Relaxed structures: Ta2Sn3S2Se8

In Ta2Sn3S2Se8, every Ta atom was replaced by V, Nb or W. Each began in the structure of Ta2Sn3S2Se8, and the atoms and the lattice relaxed within its symmetry.

Ta2Sn3S2Se8 (P3m1), relaxed in rev-vdW-DF2 (VASP):
{"group": "P3m1", "cell": {"a": 3.679, "c": 30.648}, "sites": [["S", "1b", "1/3", "2/3", 0.0516], ["S", "1c", "2/3", "1/3", 0.5477], ["Se", "1b", "1/3", "2/3", 0.2471], ["Se", "1b", "1/3", "2/3", 0.4507], ["Se", "1b", "1/3", "2/3", 0.6506], ["Se", "1b", "1/3", "2/3", 0.859], ["Se", "1c", "2/3", "1/3", 0.1445], ["Se", "1c", "2/3", "1/3", 0.3424], ["Se", "1c", "2/3", "1/3", 0.7507], ["Se", "1c", "2/3", "1/3", 0.9549], ["Sn", "1a", 0, 0, 0.3967], ["Sn", "1a", 0, 0, 0.5966], ["Sn", "1a", 0, 0, 0.8048], ["Ta", "1a", 0, 0, 0.0068], ["Ta", "1a", 0, 0, 0.1958]]}

V2Sn3S2Se8 (P3m1), spin-polarized, unstable to distortion according to a learned potential, relaxed in r2SCAN+rVV10 (VASP):
{"group": "P3m1", "cell": {"a": 3.681, "c": 30.097}, "sites": [["S", "1b", "1/3", "2/3", 0.05], ["S", "1c", "2/3", "1/3", 0.5482], ["Se", "1b", "1/3", "2/3", 0.2386], ["Se", "1b", "1/3", "2/3", 0.4457], ["Se", "1b", "1/3", "2/3", 0.6507], ["Se", "1b", "1/3", "2/3", 0.8642], ["Se", "1c", "2/3", "1/3", 0.1444], ["Se", "1c", "2/3", "1/3", 0.3377], ["Se", "1c", "2/3", "1/3", 0.7561], ["Se", "1c", "2/3", "1/3", 0.9622], ["Sn", "1a", 0, 0, 0.3918], ["Sn", "1a", 0, 0, 0.5969], ["Sn", "1a", 0, 0, 0.8102], ["V", "1a", 0, 0, 0.0116], ["V", "1a", 0, 0, 0.1917]]}

V2Sn3S2Se8 (P3m1), spin-polarized, unstable to distortion according to a learned potential, relaxed in rev-vdW-DF2 (VASP):
{"group": "P3m1", "cell": {"a": 3.685, "c": 29.614}, "sites": [["S", "1b", "1/3", "2/3", 0.0511], ["S", "1c", "2/3", "1/3", 0.5463], ["Se", "1b", "1/3", "2/3", 0.2391], ["Se", "1b", "1/3", "2/3", 0.4464], ["Se", "1b", "1/3", "2/3", 0.6525], ["Se", "1b", "1/3", "2/3", 0.8676], ["Se", "1c", "2/3", "1/3", 0.1434], ["Se", "1c", "2/3", "1/3", 0.3344], ["Se", "1c", "2/3", "1/3", 0.7555], ["Se", "1c", "2/3", "1/3", 0.9619], ["Sn", "1a", 0, 0, 0.3905], ["Sn", "1a", 0, 0, 0.5968], ["Sn", "1a", 0, 0, 0.8116], ["V", "1a", 0, 0, 0.0114], ["V", "1a", 0, 0, 0.1914]]}

Nb2Sn3S2Se8 (P3m1), relaxed in rev-vdW-DF2 (VASP):
{"group": "P3m1", "cell": {"a": 3.682, "c": 30.508}, "sites": [["Nb", "1a", 0, 0, 0.0072], ["Nb", "1a", 0, 0, 0.1957], ["S", "1b", "1/3", "2/3", 0.0523], ["S", "1c", "2/3", "1/3", 0.5475], ["Se", "1b", "1/3", "2/3", 0.2474], ["Se", "1b", "1/3", "2/3", 0.4501], ["Se", "1b", "1/3", "2/3", 0.6507], ["Se", "1b", "1/3", "2/3", 0.86], ["Se", "1c", "2/3", "1/3", 0.1438], ["Se", "1c", "2/3", "1/3", 0.3414], ["Se", "1c", "2/3", "1/3", 0.7512], ["Se", "1c", "2/3", "1/3", 0.9547], ["Sn", "1a", 0, 0, 0.3959], ["Sn", "1a", 0, 0, 0.5965], ["Sn", "1a", 0, 0, 0.8056]]}

W2Sn3S2Se8 (P3m1), unstable to distortion according to a learned potential, relaxed in rev-vdW-DF2 (VASP):
{"group": "P3m1", "cell": {"a": 3.645, "c": 30.405}, "sites": [["S", "1b", "1/3", "2/3", 0.0531], ["S", "1c", "2/3", "1/3", 0.5467], ["Se", "1b", "1/3", "2/3", 0.2437], ["Se", "1b", "1/3", "2/3", 0.4486], ["Se", "1b", "1/3", "2/3", 0.6512], ["Se", "1b", "1/3", "2/3", 0.8625], ["Se", "1c", "2/3", "1/3", 0.1431], ["Se", "1c", "2/3", "1/3", 0.3387], ["Se", "1c", "2/3", "1/3", 0.7526], ["Se", "1c", "2/3", "1/3", 0.9588], ["Sn", "1a", 0, 0, 0.3939], ["Sn", "1a", 0, 0, 0.5964], ["Sn", "1a", 0, 0, 0.8074], ["W", "1a", 0, 0, 0.0099], ["W", "1a", 0, 0, 0.1934]]}

V2Sn3S2Se8 (P3m1), held on the lattice of Ta2Sn3S2Se8, spin-polarized, relaxed in r2SCAN+rVV10 (VASP):
{"group": "P3m1", "cell": {"a": 3.673, "c": 30.991}, "sites": [["S", "1b", "1/3", "2/3", 0.05], ["S", "1c", "2/3", "1/3", 0.5491], ["Se", "1b", "1/3", "2/3", 0.2378], ["Se", "1b", "1/3", "2/3", 0.4438], ["Se", "1b", "1/3", "2/3", 0.6491], ["Se", "1b", "1/3", "2/3", 0.8626], ["Se", "1c", "2/3", "1/3", 0.1456], ["Se", "1c", "2/3", "1/3", 0.3385], ["Se", "1c", "2/3", "1/3", 0.7572], ["Se", "1c", "2/3", "1/3", 0.964], ["Sn", "1a", 0, 0, 0.3912], ["Sn", "1a", 0, 0, 0.5967], ["Sn", "1a", 0, 0, 0.8099], ["V", "1a", 0, 0, 0.0127], ["V", "1a", 0, 0, 0.1918]]}

V2Sn3S2Se8 (P3m1), held on the lattice of Ta2Sn3S2Se8, spin-polarized, relaxed in rev-vdW-DF2 (VASP):
{"group": "P3m1", "cell": {"a": 3.68, "c": 30.645}, "sites": [["S", "1b", "1/3", "2/3", 0.0509], ["S", "1c", "2/3", "1/3", 0.5479], ["Se", "1b", "1/3", "2/3", 0.2373], ["Se", "1b", "1/3", "2/3", 0.4437], ["Se", "1b", "1/3", "2/3", 0.6509], ["Se", "1b", "1/3", "2/3", 0.8665], ["Se", "1c", "2/3", "1/3", 0.1441], ["Se", "1c", "2/3", "1/3", 0.3351], ["Se", "1c", "2/3", "1/3", 0.7578], ["Se", "1c", "2/3", "1/3", 0.9639], ["Sn", "1a", 0, 0, 0.3895], ["Sn", "1a", 0, 0, 0.5969], ["Sn", "1a", 0, 0, 0.8122], ["V", "1a", 0, 0, 0.0125], ["V", "1a", 0, 0, 0.1908]]}
